Orthorhombic Cd2CrO4 from first principles

Cd2CrO4 was modelled from Pb2MnO4 (I4/mmm; itself made from Sr2CuO4 by substitution) by replacing Pb by Cd, then replacing Mn by Cr.

PBEsol: plane-wave DFT (VASP), gave the structure
CHGNet 0.3.0: machine-learned potential, relaxed for itself
r2SCAN: meta-GGA DFT (VASP), at the PBEsol geometry

Computing times, on virtual CPUs of a shared server
Method | k-points | One run
PBEsol (VASP) | 7×7×7 | 3.1 min on 8 CPUs
r2SCAN (VASP) | 7×7×7 | 6.4 min on 8 CPUs
CHGNet 0.3.0 | n/a | under 1 s on 1 CPU
One run is the wall time to compute the 14-atom cell from scratch, at fixed geometry with those k-points, plus any analysis of its bands, orbitals and charges, which differs between methods.

To within 0.02 Å, the relaxed crystal has the higher symmetry I4/mmm. A machine-learned potential finds that this structure, once disturbed, distorts and gains at least 112 meV per atom. In a test of crystals so near a higher symmetry, about one in twenty had stopped over 1 meV per atom short of its minimum. The density of states is a broadened average over interpolated bands, and can be 20% or more from the value at the Fermi level itself. The orbitals' densities at the program's own Fermi level add up to more than the PBEsol density of states. Two such values in three are over 10% too low, and some by half. PBEsol often misses the gap of magnetic compounds like this one. Bulk Cd2CrO4 was computed with one antiparallel order, which can lower its symmetry. At its relaxed geometry under PBEsol, the parallel order ends about 40 meV per magnetic atom lower, so the moment, gap and stability given are not the ground state's.

Orthorhombic, Fmmm (No. 69), with a = 5.092 Å, b = 5.094 Å, c = 12.307 Å
O 8e (1/4, 1/4, 0), 8i (0, 0, 0.1636)
Cr 4a (0, 0, 0)
Cd 8i (0, 0, 0.3441)

Property | Method and value
Formation energy (eV/atom) | PBEsol gives −1.303
Volume per atom (Å³) | PBEsol gives 11.40, CHGNet 0.3.0 gives 12.10
Density of states within 0.4 eV of E_F (states/eV per atom) | PBEsol gives 0.41, r2SCAN gives 0.28

It has no band gap in PBEsol, and the states at the Fermi level are mainly Cr d. Local-orbital PBE in the program CP2K has no result, as it failed a test of convergence.

At 0 K, CHGNet 0.3.0 finds it unstable, with imaginary vibration at the zone centre (down to 258i cm⁻¹).